Tetragonal Lu2VAl8 from first principles

The starting structure is that of Lu2CoGa8 (P4/mmm), with Co replaced by V, and Ga replaced by Al.

VASP relaxed the atoms and the lattice in PBE, with PBE PAW potentials (Al, V_pv, Lu_3), a 520 eV cutoff, Gaussian smearing of 0.1 eV and 6×6×2 k-points along the computed cell's own vectors. The spins are collinear and spin–orbit coupling is left out, so no moment has an orbital part. An atom's moment is the part within a sphere round it, so the atoms' moments needn't add up to the cell's. In a test, a search of spin orders like the one below ended with antiparallel spins for three in four known antiferromagnets, and with parallel ones for seven in eight ferromagnets.

Computing times, on virtual CPUs of a shared Intel Xeon server
Method | k-points | Work | Runs | Total CPU time
PBE (VASP) | 6×6×2 | 1 cell of 11 atoms, relaxed | 7 | 3.5 h
A total includes any relaxation, mostly from another method's geometry, and further runs for band edges, spin states, other properties or references, whose cells and meshes can differ.

The PBE formation energy is against the pure elements, each relaxed by the same method, and has no fitted corrections. In a test on known compounds, such values lay typically 0.05 eV per atom from measured enthalpies, and over 0.18 in one case of ten. It doesn't show whether the crystal is stable against other compounds.

The crystal is tetragonal (P4/mmm). Its 11-atom cell in POSCAR format:
Lu2VAl8
1.0
4.1617 0 0
0 4.1617 0
0 0 11.6391
Al V Lu
8 1 2
Direct
0.5 0 0.8673
0 0.5 0.8673
0.5 0 0.1327
0 0.5 0.1327
0.5 0 0.5
0 0.5 0.5
0.5 0.5 0.6833
0.5 0.5 0.3167
0 0 0
0 0 0.6839
0 0 0.3161

Spin moments in μB, in the same order of atoms:
PBE: 0.00 0.00 0.00 0.00 0.00 0.00 0.00 0.00 0.16 0.00 0.00

Property | Method and value
Net spin moment of the 11-atom cell | PBE gives 0.18 μB
Formation energy | PBE gives −0.259 eV/atom
Volume | PBE gives 18.33 Å³ per atom

In PBE the state given has parallel spins, and no gap or one of under 0.1 eV. Its spins started with sizes of 2.5 μB on V. The crystal was first relaxed from a start with parallel spins, and two other patterns of signs were then tried at that geometry. The first state is the one given. The nearest other had no atom with a moment of 0.1 μB or more, with a net moment of 0.00 μB for this cell, and lay 2 meV per atom of V above it. So small a difference leaves the true order open. The relaxation kept the symmetry of the atoms and their starting spins. Any distortions of under 0.02 Å were then averaged out.